Crystal record: Pt2InGa3 (Pn-3m)

Pt2InGa3 was built from PtIn2 (Fm-3m) by replacing 75% of the In by Ga in an ordered pattern.

Method
r2SCAN: meta-GGA DFT (VASP), gave the structure
PBEsol: plane-wave DFT (GPAW), relaxed for itself
PET-OMat-S: machine-learned potential, relaxed for itself

Computing times, on virtual CPUs of a shared Intel Xeon server
Method | k-points | One run
r2SCAN (VASP) | 5×5×5 | not given
PBEsol (GPAW) | 5×5×5 | 70 s on 2 CPUs
PET-OMat-S | n/a | under 1 s on 1 CPU
One run is the wall time to compute the 12-atom cell from scratch, at fixed geometry with those k-points, plus any analysis of its bands, orbitals and charges, which differs between methods.

In a related crystal, the density of states within 0.4 eV of E_F still moved on a denser k-mesh. The density of states is a broadened average over interpolated bands, and can be 20% or more from the value at the Fermi level itself. The k-mesh alone can make changes of about 3% in the density of states, so its trend here is hardly resolved.

Structure
The crystal is cubic (Pn-3m). Its primitive cell in POSCAR format:
Pt2InGa3
1.0
0 0 -6.0715
0 -6.0715 0
-6.0715 0 0
Ga In Pt
6 2 4
Direct
0.75 0.75 0.75
0.75 0.25 0.25
0.25 0.25 0.75
0.25 0.25 0.25
0.25 0.75 0.75
0.75 0.75 0.25
0.25 0.75 0.25
0.75 0.25 0.75
0 0 0
0 0.5 0.5
0.5 0 0.5
0.5 0.5 0

Properties
Property | Method and value
Formation energy (eV/atom) | r2SCAN gives −0.576, PBEsol gives −0.526, PET-OMat-S gives −0.504
Volume per atom (Å³) | r2SCAN gives 18.65, PBEsol gives 18.47, PET-OMat-S gives 19.52
Bulk modulus (GPa) | PET-OMat-S gives 82
Density of states within 0.4 eV of E_F (states/eV per atom) | r2SCAN gives 0.33, PBEsol gives 0.36

It has no band gap in r2SCAN.

Stability
At 0 K, PET-OMat-S finds no imaginary vibration at the zone centre. Its r2SCAN energy of mixing from PtIn2 and PtGa2 in the Fm-3m structure is +55 meV/atom.